Relaxed structures from a DFT study of C on Si's site in SiO2 (P3221)

They can include metastable forms and reference structures, such as a clean host or a free molecule. Learned potentials proposed many of the starting structures, and made any amorphous part.

A periodic cell (1 C, 48 O and 23 Si atoms, charge +2), relaxed in HSE06:
72
Lattice="-4.9196 -8.521 0 -9.8392 0 0 0 0 -10.8317" pbc="T T T"
Si -8.655 -6.231 -10.748
O -9.719 -2.09 -10.324
O -4.859 -1.71 -10.052
O -7.238 -2.836 -10
O -4.895 -6.899 -9.92
O -12.311 -6.06 -9.91
O -7.319 -5.932 -9.942
Si -8.751 -3.294 -9.926
O -9.829 -6.753 -9.793
O -2.398 -2.603 -9.814
Si -6.175 -6.63 -9.011
Si -3.774 -2.317 -9.025
Si -11.164 -6.521 -8.929
O -6.695 -8.046 -8.482
O -9.094 -3.963 -8.537
O -4.32 -3.697 -8.411
O -11.493 -8.016 -8.197
O -5.882 -5.666 -7.757
O -3.551 -1.278 -7.821
O -10.971 -5.527 -7.702
Si -9.961 -4.356 -7.215
Si -5.08 -4.401 -7.189
Si -2.633 -0.096 -7.244
C -6.78 -0.044 -7.081
O -13.326 -7.091 -6.653
O -10.8 -3.11 -6.664
O -6.065 -0.99 -6.68
O -8.47 -7.439 -6.625
O -6.128 -3.438 -6.429
O -12.68 -8.277 -6.281
O -8.985 -4.922 -6.076
O -1.648 -0.641 -6.096
O -4.004 -4.776 -6.035
Si -8.46 -6.319 -5.458
Si -5.971 -2.184 -5.46
Si -10.946 -2.018 -5.476
Si -3.515 -6.089 -5.281
O -6.999 -6.082 -4.836
O -4.541 -1.876 -4.844
O -9.511 -1.76 -4.815
O -11.891 -5.975 -4.644
O -9.45 -6.821 -4.284
O -2.079 -2.521 -4.295
O -7.062 -2.204 -4.313
O -4.533 -6.683 -4.204
Si -6.021 -6.449 -3.611
Si -3.517 -2.237 -3.636
Si -8.515 -2.108 -3.619
Si -10.842 -6.547 -3.545
O -11.382 -7.908 -2.894
O -6.51 -7.787 -2.874
O -3.955 -3.62 -2.939
O -8.926 -3.49 -2.85
O -3.518 -1.008 -2.577
O -5.993 -5.242 -2.541
O -8.515 -0.966 -2.494
O -10.617 -5.476 -2.343
Si -5.017 -4.161 -1.856
Si -12.453 -8.422 -1.798
Si -7.55 -8.41 -1.827
Si -9.981 -4.119 -1.829
O -5.903 -2.904 -1.378
O -13.307 -7.174 -1.267
O -11.118 -3.115 -1.331
O -8.454 -7.194 -1.178
O -4.254 -4.794 -0.578
O -1.817 -0.6 -0.621
O -6.787 -0.584 -0.537
O -9.095 -4.567 -0.351
Si -1.392 -2.052 -0.098
Si -6.175 -1.998 -0.081
Si -3.779 -6.225 -0.013

A periodic cell (1 C, 48 O and 23 Si atoms, charge +1, net moment 1 μB), relaxed in HSE06:
72
Lattice="-4.9196 -8.521 0 -9.8392 0 0 0 0 -10.8317" pbc="T T T"
Si -3.678 -6.313 -10.818
Si -10.932 -1.907 -10.783
O -4.569 -1.848 -10.239
O -7.268 -6 -10.116
O -9.504 -1.601 -10.068
O -12.163 -6.172 -9.934
O -4.798 -6.77 -9.775
O -9.675 -6.956 -9.72
O -2.088 -2.456 -9.638
O -7.041 -2.41 -9.606
Si -6.192 -6.497 -9.037
Si -3.573 -2.274 -9.047
Si -8.467 -2.115 -8.953
Si -10.999 -6.565 -8.929
O -4.039 -3.679 -8.406
O -6.654 -7.87 -8.349
O -11.519 -8.047 -8.172
O -9.018 -3.437 -8.233
O -6.043 -5.339 -7.926
O -3.609 -1.133 -7.896
O -10.769 -5.435 -7.84
O -8.308 -0.948 -7.765
Si -5.009 -4.298 -7.284
C -12.438 -8.509 -7.222
Si -9.926 -4.224 -7.157
Si -2.674 -0.005 -7.221
O -13.209 -7.523 -6.718
O -5.866 -3.081 -6.629
O -8.529 -7.4 -6.544
O -10.974 -3.197 -6.516
O -6.64 -0.488 -6.259
O -4.109 -5.061 -6.185
O -1.73 -0.661 -6.096
O -8.961 -4.854 -6.039
Si -13.385 -6.397 -5.498
Si -6.093 -1.965 -5.525
Si -8.492 -6.257 -5.395
Si -1.277 -2.036 -5.406
O -11.959 -6.107 -4.839
O -7.007 -6.073 -4.806
O -9.716 -1.774 -4.675
O -4.765 -1.583 -4.733
O -7.244 -2.381 -4.511
O -4.58 -6.93 -4.387
O -2.353 -2.526 -4.326
O -9.489 -6.68 -4.203
Si -6.004 -6.623 -3.667
Si -10.966 -6.458 -3.609
Si -8.597 -2.229 -3.629
Si -3.742 -2.195 -3.609
O -6.574 -7.974 -3.005
O -4.302 -3.571 -3.005
O -11.445 -7.827 -2.92
O -8.951 -3.623 -2.908
O -5.881 -5.534 -2.482
O -10.979 -5.249 -2.537
O -8.399 -1.099 -2.513
O -3.559 -1.139 -2.418
Si -5.064 -4.325 -1.805
Si -9.988 -4.208 -1.803
Si -7.455 -0.007 -1.811
Si -2.595 -0.001 -1.812
O -8.468 -7.373 -1.208
O -13.32 -7.439 -1.107
O -6.058 -3.288 -1.067
O -10.806 -2.997 -1.134
O -4.029 -4.914 -0.701
O -6.522 -0.707 -0.704
O -9.226 -4.952 -0.596
O -1.667 -0.558 -0.612
Si -8.653 -6.331 -0.007
Si -6.043 -2.072 -0.005

A periodic cell (1 C, 48 O and 23 Si atoms, charge +2), relaxed in DD-RSH-CAM:
72
Lattice="-4.9196 -8.521 0 -9.8392 0 0 0 0 -10.8317" pbc="T T T"
Si -8.694 -6.24 -10.73
O -9.791 -2.145 -10.33
O -7.32 -2.842 -10.054
O -5.001 -6.821 -10.003
Si -8.805 -3.321 -9.952
O -4.949 -1.754 -9.983
O -7.411 -5.93 -9.878
O -2.478 -2.579 -9.892
O -9.902 -6.723 -9.828
O -12.395 -6.151 -9.832
Si -6.206 -6.574 -9.017
Si -3.792 -2.293 -9.031
Si -11.191 -6.529 -8.912
O -9.129 -3.96 -8.556
O -6.666 -7.973 -8.447
O -4.263 -3.645 -8.344
O -11.424 -8 -8.134
O -3.513 -1.217 -7.897
O -5.847 -5.6 -7.814
O -10.971 -5.513 -7.731
Si -2.587 -0.095 -7.263
Si -9.947 -4.384 -7.237
Si -5.033 -4.394 -7.184
C -6.725 -0.049 -7.052
O -6.073 -1.029 -6.686
O -8.404 -7.492 -6.57
O -13.232 -7.108 -6.609
O -10.746 -3.171 -6.613
O -6.051 -3.458 -6.391
O -12.586 -8.255 -6.248
O -8.967 -4.997 -6.153
O -1.602 -0.714 -6.184
O -3.98 -4.836 -6.064
Si -8.466 -6.348 -5.46
Si -5.985 -2.195 -5.459
Si -10.954 -2.052 -5.487
Si -13.353 -6.109 -5.269
O -7.056 -6.088 -4.776
O -4.611 -1.851 -4.786
O -9.581 -1.789 -4.745
O -11.942 -5.98 -4.568
O -2.154 -2.484 -4.365
O -7.13 -2.216 -4.39
O -9.511 -6.812 -4.346
O -4.583 -6.679 -4.258
Si -6.023 -6.416 -3.609
Si -3.533 -2.177 -3.642
Si -8.522 -2.094 -3.62
Si -10.842 -6.528 -3.536
O -3.934 -3.524 -2.897
O -11.351 -7.851 -2.829
O -6.5 -7.699 -2.806
O -8.906 -3.429 -2.786
O -5.909 -5.191 -2.596
O -8.447 -0.928 -2.554
O -3.475 -0.932 -2.632
O -10.536 -5.447 -2.386
Si -4.957 -4.153 -1.855
Si -12.417 -8.431 -1.791
Si -7.531 -8.384 -1.819
Si -9.962 -4.104 -1.826
O -11.121 -3.146 -1.341
O -5.859 -2.964 -1.309
O -13.279 -7.237 -1.205
O -8.431 -7.211 -1.121
O -1.817 -0.645 -0.67
O -4.168 -4.841 -0.646
O -6.773 -0.651 -0.579
O -9.116 -4.584 -0.352
Si -1.426 -2.083 -0.133
Si -6.207 -2.043 -0.067
Si -3.792 -6.255 -0.015

A periodic cell (1 C, 48 O and 23 Si atoms, charge +1, net moment 1 μB), relaxed in DD-RSH-CAM:
72
Lattice="-4.9196 -8.521 0 -9.8392 0 0 0 0 -10.8317" pbc="T T T"
Si -10.965 -1.98 -10.771
Si -6.083 -2.045 -10.797
O -12.036 -5.98 -10.181
O -7.075 -6.008 -10.233
O -4.64 -1.835 -10.173
O -9.575 -1.686 -10.012
O -9.52 -6.69 -9.763
O -4.64 -6.71 -9.726
O -2.17 -2.423 -9.658
O -7.091 -2.335 -9.578
Si -6.078 -6.466 -9.084
Si -10.93 -6.377 -9.122
Si -3.611 -2.217 -9.02
Si -8.514 -2.153 -8.934
O -11.477 -7.79 -8.492
O -6.598 -7.792 -8.37
O -4.046 -3.569 -8.297
O -8.957 -3.453 -8.171
O -10.787 -5.288 -7.979
O -5.99 -5.297 -8.001
O -3.563 -1.034 -7.949
O -8.457 -0.967 -7.745
Si -7.53 -8.476 -7.269
Si -4.952 -4.356 -7.26
Si -9.932 -4.225 -7.167
C -7.864 -0.38 -6.807
O -8.448 -7.397 -6.542
O -10.918 -3.181 -6.491
O -13.315 -7.845 -6.388
O -5.787 -3.29 -6.409
O -4.016 -5.282 -6.345
O -6.807 -0.826 -6.281
O -1.68 -0.667 -6.188
O -9.033 -4.925 -6.061
Si -13.398 -6.476 -5.422
Si -8.513 -6.279 -5.405
Si -6.166 -2.121 -5.426
Si -1.292 -2.011 -5.433
O -11.976 -6.198 -4.804
O -7.064 -6.071 -4.777
O -9.767 -1.731 -4.66
O -4.892 -1.604 -4.648
O -7.325 -2.53 -4.452
O -2.445 -2.46 -4.435
O -4.629 -6.803 -4.309
O -9.515 -6.716 -4.243
Si -10.951 -6.489 -3.6
Si -6.058 -6.533 -3.63
Si -8.65 -2.2 -3.627
Si -3.775 -2.155 -3.622
O -6.542 -7.885 -2.952
O -11.419 -7.809 -2.858
O -9.073 -3.533 -2.901
O -4.299 -3.493 -2.945
O -10.93 -5.276 -2.56
O -8.381 -1.04 -2.58
O -5.96 -5.399 -2.517
O -3.494 -1.085 -2.489
Si -12.379 -8.519 -1.806
Si -5.1 -4.267 -1.799
Si -9.979 -4.237 -1.804
Si -2.535 -0.012 -1.818
O -8.38 -7.43 -1.151
O -13.311 -7.447 -1.092
O -6.05 -3.26 -1.002
O -10.823 -3.145 -1.016
O -9.022 -4.955 -0.763
O -4.087 -4.939 -0.77
O -6.568 -0.735 -0.715
O -1.608 -0.668 -0.696
Si -8.489 -6.275 -0.072
Si -13.453 -6.268 -0.035

A periodic cell (1 C, 48 O and 23 Si atoms), relaxed in DD-RSH-CAM:
72
Lattice="-4.9196 -8.521 0 -9.8392 0 0 0 0 -10.8317" pbc="T T T"
Si -8.679 -6.364 -10.814
Si -3.667 -6.319 -10.807
Si -10.933 -1.941 -10.764
O -4.646 -1.858 -10.175
O -7.334 -6.03 -10.048
O -9.573 -1.609 -9.987
O -12.194 -6.109 -9.937
O -9.758 -6.911 -9.765
O -4.85 -6.714 -9.827
O -7.127 -2.415 -9.678
O -2.166 -2.445 -9.697
Si -6.193 -6.452 -9.03
Si -3.6 -2.242 -9.039
Si -11.071 -6.584 -8.915
Si -8.475 -2.064 -8.914
O -6.604 -7.794 -8.284
O -4.037 -3.596 -8.328
O -11.518 -7.944 -8.165
O -9.014 -3.385 -8.198
O -6.005 -5.271 -7.98
O -3.535 -1.072 -7.956
O -10.757 -5.382 -7.916
O -8.224 -0.927 -7.799
Si -4.992 -4.284 -7.252
Si -9.912 -4.237 -7.191
C -7.405 0 -7.222
Si -2.616 0 -7.221
O -13.141 -7.589 -6.647
O -8.456 -7.45 -6.487
O -10.924 -3.247 -6.466
O -5.834 -3.136 -6.528
O -6.605 -0.58 -6.275
O -4.099 -5.137 -6.244
O -1.684 -0.725 -6.157
O -8.961 -4.927 -6.115
Si -13.395 -6.456 -5.529
Si -6.152 -1.939 -5.527
Si -8.521 -6.28 -5.404
Si -1.272 -2.067 -5.413
O -12.047 -6.106 -4.764
O -7.086 -6.078 -4.747
O -4.839 -1.611 -4.676
O -9.768 -1.808 -4.616
O -4.654 -6.913 -4.455
O -7.273 -2.416 -4.504
O -2.413 -2.489 -4.395
O -9.566 -6.663 -4.266
Si -6.014 -6.58 -3.679
Si -10.995 -6.42 -3.61
Si -8.585 -2.204 -3.636
Si -3.759 -2.156 -3.628
O -6.548 -7.883 -2.937
O -4.239 -3.496 -2.928
O -11.432 -7.735 -2.834
O -8.934 -3.549 -2.849
O -5.827 -5.457 -2.563
O -10.923 -5.189 -2.593
O -8.365 -1.03 -2.582
O -3.498 -1.075 -2.493
Si -5.022 -4.311 -1.813
Si -9.942 -4.209 -1.799
Si -7.438 0 -1.805
Si -2.554 0.001 -1.805
O -8.417 -7.443 -1.118
O -10.745 -3.06 -1.051
O -13.286 -7.491 -1.03
O -6.001 -3.329 -1.02
O -4.017 -4.974 -0.761
O -6.514 -0.785 -0.775
O -9.165 -5.026 -0.682
O -1.631 -0.637 -0.672
Si -6.075 -2.1 0

A periodic cell (1 C, 48 O and 23 Si atoms, charge -1, net moment 1 μB), relaxed in DD-RSH-CAM:
72
Lattice="-4.9196 -8.521 0 -9.8392 0 0 0 0 -10.8317" pbc="T T T"
Si -13.347 -6.237 -10.822
Si -10.947 -1.958 -10.759
Si -6.15 -2.053 -10.734
O -11.922 -5.857 -10.252
O -7.052 -6.071 -10.204
O -4.698 -1.807 -10.136
O -9.619 -1.609 -9.95
O -9.51 -6.725 -9.734
O -4.582 -6.615 -9.7
O -2.227 -2.439 -9.74
O -7.182 -2.359 -9.564
Si -11.014 -6.627 -9.109
Si -6.019 -6.441 -9.055
Si -3.627 -2.19 -9.034
O -11.607 -7.975 -8.761
Si -8.57 -2.095 -8.836
O -6.491 -7.764 -8.297
O -9.087 -3.514 -8.299
O -4.045 -3.525 -8.277
O -10.826 -5.472 -7.953
O -5.982 -5.246 -7.996
O -3.476 -1.006 -7.987
O -8.574 -1.095 -7.586
Si -7.449 -8.491 -7.251
Si -9.988 -4.332 -7.263
Si -4.96 -4.298 -7.232
O -13.257 -7.689 -6.489
O -8.35 -7.437 -6.48
O -10.952 -3.294 -6.509
C -8.028 -0.465 -6.548
O -5.799 -3.23 -6.4
O -4.045 -5.188 -6.284
O -6.742 -0.751 -6.273
O -1.649 -0.759 -6.182
O -9.011 -4.95 -6.147
Si -13.412 -6.469 -5.467
Si -6.184 -2.016 -5.452
Si -8.521 -6.268 -5.418
Si -1.31 -2.129 -5.45
O -12.052 -6.111 -4.718
O -7.115 -6.004 -4.712
O -9.844 -1.89 -4.586
O -4.888 -1.574 -4.634
O -2.499 -2.534 -4.463
O -7.3 -2.497 -4.434
O -4.666 -6.775 -4.341
O -9.565 -6.698 -4.291
Si -6.061 -6.502 -3.626
Si -10.973 -6.442 -3.594
Si -8.629 -2.199 -3.621
Si -3.794 -2.158 -3.624
O -6.54 -7.866 -2.961
O -4.356 -3.452 -2.897
O -11.412 -7.755 -2.818
O -8.939 -3.523 -2.811
O -10.856 -5.227 -2.559
O -8.42 -0.961 -2.64
O -5.955 -5.4 -2.483
O -3.45 -1.087 -2.506
Si -12.391 -8.505 -1.807
Si -7.443 -8.516 -1.82
Si -9.899 -4.227 -1.76
Si -5.104 -4.271 -1.746
O -8.365 -7.417 -1.152
O -13.288 -7.45 -1.038
O -10.739 -3.104 -1.013
O -6.051 -3.322 -0.888
O -4.041 -4.953 -0.788
O -6.589 -0.833 -0.806
O -8.97 -4.966 -0.721
O -1.597 -0.653 -0.704
Si -8.494 -6.304 -0.01

A periodic cell (1 C, 48 O and 23 Si atoms, charge +1, net moment 1 μB), relaxed in DD-RSH-CAM:
72
Lattice="-4.9196 -8.521 0 -9.8392 0 0 0 0 -10.8317" pbc="T T T"
Si -8.676 -6.379 -10.815
Si -3.746 -6.32 -10.821
Si -1.153 -1.993 -10.822
O -4.633 -1.768 -10.185
O -12.226 -5.984 -10.053
O -9.581 -1.705 -10.115
O -7.323 -6.124 -10.021
O -9.8 -6.902 -9.779
O -4.8 -6.862 -9.755
O -2.187 -2.452 -9.7
O -7.089 -2.333 -9.655
Si -6.18 -6.57 -9.007
Si -11.1 -6.394 -9.038
Si -3.622 -2.239 -9.046
Si -8.503 -2.054 -9.021
O -4.148 -3.597 -8.405
O -6.573 -7.913 -8.254
O -11.772 -7.7 -8.217
O -8.955 -3.264 -8.115
O -5.977 -5.394 -7.952
O -10.75 -5.235 -8.032
O -8.408 -0.702 -8.022
O -3.531 -1.145 -7.887
C -12.792 -8.16 -7.634
Si -5.012 -4.324 -7.29
Si -9.892 -4.177 -7.189
Si -2.603 -0.07 -7.166
O -13.349 -7.57 -6.674
O -8.456 -7.481 -6.512
O -5.887 -3.284 -6.465
O -10.911 -3.223 -6.44
O -4.003 -5.073 -6.3
O -8.983 -4.964 -6.157
O -6.464 -0.747 -5.979
O -1.697 -0.746 -6.039
Si -13.417 -6.364 -5.508
Si -8.523 -6.307 -5.436
Si -5.982 -2.182 -5.33
Si -10.984 -2.068 -5.345
O -12.002 -6.177 -4.849
O -7.089 -6.073 -4.793
O -4.561 -1.934 -4.693
O -9.538 -1.817 -4.726
O -4.652 -6.806 -4.433
O -9.548 -6.708 -4.288
O -7.1 -2.529 -4.269
O -2.11 -2.544 -4.175
Si -6.042 -6.503 -3.678
Si -10.981 -6.485 -3.646
Si -8.516 -2.249 -3.579
Si -3.533 -2.278 -3.526
O -11.468 -7.799 -2.903
O -6.523 -7.807 -2.907
O -8.99 -3.575 -2.843
O -4.031 -3.575 -2.77
O -10.925 -5.282 -2.598
O -5.905 -5.319 -2.621
O -8.38 -1.071 -2.519
O -3.455 -1.066 -2.509
Si -12.393 -8.495 -1.814
Si -7.457 -8.498 -1.813
Si -9.987 -4.262 -1.804
Si -5.076 -4.252 -1.785
O -13.328 -7.413 -1.111
O -8.43 -7.45 -1.122
O -6.024 -3.163 -1.097
O -10.858 -3.141 -1.083
O -9.174 -5.026 -0.658
O -6.553 -0.648 -0.702
O -1.623 -0.65 -0.693
O -4.275 -4.976 -0.623
Si -6.062 -1.99 -0.012

A periodic cell (48 O and 24 Si atoms), relaxed in DD-RSH-CAM:
72
Lattice="-4.9196 -8.521 0 -9.8392 0 0 0 0 -10.8317" pbc="T T T"
Si -8.617 -6.25 -10.826
Si -3.67 -6.249 -10.826
Si -6.125 -1.983 -10.82
Si -1.227 -1.977 -10.826
O -12.124 -5.978 -10.092
O -7.217 -6 -10.115
O -9.656 -1.721 -10.142
O -4.725 -1.737 -10.112
O -9.673 -6.73 -9.735
O -4.75 -6.701 -9.747
O -7.198 -2.403 -9.725
O -2.263 -2.432 -9.707
Si -11.061 -6.448 -9.005
Si -6.145 -6.447 -9.026
Si -8.608 -2.169 -9.031
Si -3.671 -2.187 -9.009
O -11.553 -7.784 -8.3
O -6.614 -7.789 -8.312
O -9.081 -3.518 -8.337
O -4.144 -3.535 -8.313
O -10.896 -5.31 -7.905
O -5.997 -5.306 -7.926
O -8.488 -1.035 -7.919
O -3.546 -1.039 -7.911
Si -12.481 -8.479 -7.209
Si -7.536 -8.477 -7.21
Si -9.979 -4.208 -7.218
Si -5.074 -4.223 -7.217
O -13.405 -7.397 -6.498
O -8.455 -7.382 -6.509
O -10.901 -3.129 -6.504
O -5.983 -3.128 -6.521
O -9.042 -4.887 -6.124
O -4.158 -4.912 -6.111
O -6.646 -0.658 -6.112
O -1.7 -0.649 -6.107
Si -8.58 -6.233 -5.414
Si -3.677 -6.249 -5.4
Si -6.148 -1.994 -5.415
Si -1.22 -1.99 -5.401
O -12.102 -6.001 -4.722
O -7.171 -5.993 -4.717
O -9.667 -1.732 -4.681
O -4.753 -1.718 -4.704
O -9.637 -6.667 -4.307
O -4.719 -6.684 -4.278
O -7.206 -2.465 -4.32
O -2.294 -2.444 -4.315
Si -11.047 -6.429 -3.612
Si -6.134 -6.446 -3.597
Si -8.592 -2.185 -3.595
Si -3.695 -2.18 -3.608
O -11.515 -7.773 -2.91
O -6.621 -7.796 -2.909
O -9.072 -3.515 -2.871
O -4.188 -3.524 -2.914
O -10.93 -5.281 -2.516
O -6.015 -5.313 -2.484
O -8.43 -1.034 -2.508
O -3.554 -1.042 -2.504
Si -12.423 -8.472 -1.807
Si -7.551 -8.471 -1.807
Si -10.013 -4.205 -1.789
Si -5.083 -4.223 -1.797
O -13.345 -7.397 -1.086
O -8.469 -7.366 -1.122
O -10.941 -3.115 -1.102
O -5.997 -3.146 -1.069
O -9.115 -4.9 -0.672
O -4.134 -4.912 -0.719
O -6.572 -0.646 -0.72
O -1.729 -0.636 -0.688

A periodic cell (1 C, 48 O and 23 Si atoms, charge -2), relaxed in HSE06:
72
Lattice="-4.9196 -8.521 0 -9.8392 0 0 0 0 -10.8317" pbc="T T T"
Si -3.728 -6.323 -10.761
Si -5.969 -2.234 -10.828
O -4.47 -1.965 -10.309
O -9.39 -1.82 -10.12
O -10.01 -7.034 -9.989
O -5.132 -6.35 -10.002
O -7.667 -6.005 -9.759
O -1.998 -2.64 -9.771
O -12.41 -6.134 -9.667
O -6.936 -2.497 -9.578
Si -3.421 -2.245 -9.116
Si -11.132 -6.715 -8.869
Si -6.3 -6.153 -8.932
Si -8.361 -2.173 -8.906
O -3.261 -0.868 -8.295
O -8.922 -3.516 -8.217
O -3.895 -3.456 -8.191
O -11.355 -8.127 -8.086
O -6.349 -7.504 -8.049
O -6.107 -4.857 -8.016
O -10.653 -5.504 -7.918
O -8.267 -0.962 -7.848
Si -7.412 -8.426 -7.269
Si -9.854 -4.316 -7.182
Si -5.069 -3.931 -7.145
C -7.357 -0.131 -7.142
O -13.099 -7.549 -6.754
O -8.495 -7.47 -6.563
O -5.801 -2.618 -6.6
O -10.878 -3.262 -6.535
O -4.306 -5.065 -6.219
O -1.689 -0.757 -6.179
O -8.936 -4.952 -6.03
Si -13.386 -6.396 -5.617
Si -6.32 -1.151 -5.511
Si -8.49 -6.357 -5.378
Si -1.338 -2.136 -5.426
O -12.072 -5.874 -4.867
O -11.418 -8.197 -4.766
O -6.985 -6.164 -4.835
O -7.397 -2.131 -4.722
O -4.849 -1.423 -4.694
O -4.566 -7.001 -4.478
O -2.565 -2.621 -4.537
O -9.949 -1.833 -4.463
O -9.424 -6.813 -4.189
Si -11.062 -6.768 -3.868
Si -5.954 -6.707 -3.727
Si -3.868 -2.167 -3.715
Si -8.585 -2.137 -3.669
O -4.448 -3.526 -3.068
O -6.533 -8.04 -3.03
O -10.804 -5.235 -2.943
O -8.72 -3.566 -2.918
O -5.816 -5.641 -2.52
O -8.418 -0.985 -2.546
O -11.521 -7.468 -2.433
O -3.441 -1.254 -2.438
Si -9.876 -4.342 -2.056
Si -4.977 -4.434 -1.871
Si -2.474 -0.137 -1.814
Si -7.473 -0.023 -1.672
O -10.69 -3.176 -1.248
O -8.26 -7.558 -1.038
O -3.784 -5.072 -0.968
O -5.953 -3.559 -0.923
O -9.135 -5.136 -0.848
O -6.471 -0.956 -0.811
O -13.386 -7.727 -0.685
O -1.48 -0.743 -0.699
Si -10.783 -2.118 -0.052
Si -8.774 -6.441 -0.009

A periodic cell (48 O and 24 Si atoms), relaxed in HSE06:
72
Lattice="-4.9196 -8.521 0 -9.8392 0 0 0 0 -10.8317" pbc="T T T"
Si -8.619 -6.223 -10.825
Si -3.686 -6.218 -10.824
Si -1.234 -1.955 -10.824
Si -6.134 -1.942 -10.822
O -12.085 -5.971 -10.152
O -7.176 -5.973 -10.159
O -9.618 -1.705 -10.187
O -4.681 -1.725 -10.167
O -9.629 -6.761 -9.687
O -4.712 -6.724 -9.687
O -2.224 -2.462 -9.658
O -7.156 -2.405 -9.668
Si -11.066 -6.484 -9.014
Si -6.156 -6.48 -9.02
Si -8.613 -2.192 -9.024
Si -3.678 -2.231 -9.012
O -11.595 -7.855 -8.359
O -6.677 -7.859 -8.379
O -9.113 -3.581 -8.386
O -4.194 -3.617 -8.378
O -10.958 -5.365 -7.86
O -6.066 -5.371 -7.852
O -8.562 -1.077 -7.859
O -3.606 -1.116 -7.849
Si -12.537 -8.472 -7.205
Si -7.587 -8.499 -7.212
Si -10.024 -4.223 -7.22
Si -5.136 -4.222 -7.215
O -13.466 -7.327 -6.559
O -6.061 -3.062 -6.598
O -8.518 -7.37 -6.546
O -10.96 -3.105 -6.546
O -9.065 -4.85 -6.087
O -1.713 -0.601 -6.073
O -4.214 -4.833 -6.046
O -6.692 -0.583 -6.047
Si -8.576 -6.225 -5.414
Si -3.68 -6.208 -5.4
Si -6.152 -1.962 -5.422
Si -1.215 -1.974 -5.401
O -12.056 -5.963 -4.78
O -7.123 -5.99 -4.763
O -4.702 -1.713 -4.772
O -9.614 -1.723 -4.731
O -9.594 -6.687 -4.253
O -7.151 -2.483 -4.266
O -2.246 -2.458 -4.26
O -4.665 -6.698 -4.223
Si -11.052 -6.453 -3.615
Si -6.127 -6.473 -3.591
Si -8.586 -2.22 -3.591
Si -3.695 -2.204 -3.612
O -11.568 -7.837 -2.974
O -4.216 -3.576 -2.953
O -6.637 -7.858 -2.95
O -9.099 -3.59 -2.925
O -10.993 -5.334 -2.456
O -3.615 -1.074 -2.464
O -6.074 -5.351 -2.433
O -8.488 -1.094 -2.441
Si -12.485 -8.464 -1.803
Si -7.594 -8.469 -1.805
Si -10.059 -4.208 -1.788
Si -5.139 -4.21 -1.791
O -8.519 -7.313 -1.175
O -11.001 -3.067 -1.159
O -13.425 -7.338 -1.144
O -6.074 -3.078 -1.135
O -6.611 -0.558 -0.658
O -9.158 -4.838 -0.609
O -4.194 -4.839 -0.646
O -1.77 -0.579 -0.63

A periodic cell (1 C, 48 O and 23 Si atoms, charge -2), relaxed in DD-RSH-CAM:
72
Lattice="-4.9196 -8.521 0 -9.8392 0 0 0 0 -10.8317" pbc="T T T"
Si -8.711 -6.459 -10.823
Si -6.02 -2.239 -10.824
Si -3.734 -6.38 -10.745
O -4.582 -1.925 -10.218
O -9.982 -6.944 -9.98
O -5.126 -6.405 -9.987
O -9.502 -1.86 -10.031
O -7.641 -5.95 -9.755
O -2.118 -2.623 -9.844
O -12.417 -6.194 -9.671
O -7.048 -2.522 -9.651
Si -3.468 -2.194 -9.113
Si -11.115 -6.671 -8.877
Si -6.283 -6.124 -8.942
Si -8.398 -2.146 -8.896
O -3.221 -0.823 -8.339
O -6.03 -4.829 -8.066
O -8.91 -3.436 -8.109
O -3.893 -3.361 -8.136
O -11.323 -8.029 -8.035
O -6.391 -7.431 -8.032
O -10.652 -5.426 -7.982
O -8.206 -0.869 -7.963
Si -7.373 -8.434 -7.289
Si -9.838 -4.32 -7.165
C -7.345 -0.1 -7.17
Si -5.053 -3.913 -7.144
O -13.103 -7.552 -6.741
O -5.824 -2.638 -6.578
O -8.441 -7.577 -6.486
O -10.831 -3.326 -6.425
O -4.281 -5.055 -6.251
O -1.607 -0.821 -6.307
O -8.932 -5.067 -6.1
Si -13.405 -6.397 -5.641
Si -6.377 -1.192 -5.499
Si -8.505 -6.419 -5.377
Si -1.347 -2.133 -5.438
O -11.414 -8.237 -4.789
O -7.046 -6.186 -4.786
O -12.111 -5.941 -4.847
O -7.541 -2.103 -4.785
O -2.639 -2.51 -4.623
O -5.006 -1.552 -4.589
O -4.622 -6.958 -4.545
O -10.044 -1.802 -4.402
O -9.479 -6.839 -4.231
Si -11.089 -6.817 -3.886
Si -5.94 -6.616 -3.731
Si -8.662 -2.122 -3.679
Si -3.865 -2.102 -3.694
O -6.441 -7.871 -2.894
O -10.797 -5.297 -2.947
O -8.813 -3.538 -2.937
O -4.229 -3.417 -2.87
O -5.739 -5.459 -2.655
O -3.397 -1.056 -2.571
O -8.406 -1 -2.57
O -11.554 -7.521 -2.477
Si -9.861 -4.424 -2.066
Si -4.903 -4.388 -1.837
Si -2.394 -0.108 -1.802
Si -7.484 -0.05 -1.688
O -10.63 -3.37 -1.109
O -9.018 -5.286 -0.997
O -3.815 -5.144 -0.932
O -5.892 -3.554 -0.893
O -8.128 -7.662 -0.844
O -6.505 -0.993 -0.839
O -1.412 -0.908 -0.844
O -13.36 -7.752 -0.689
Si -10.811 -2.211 -0.049
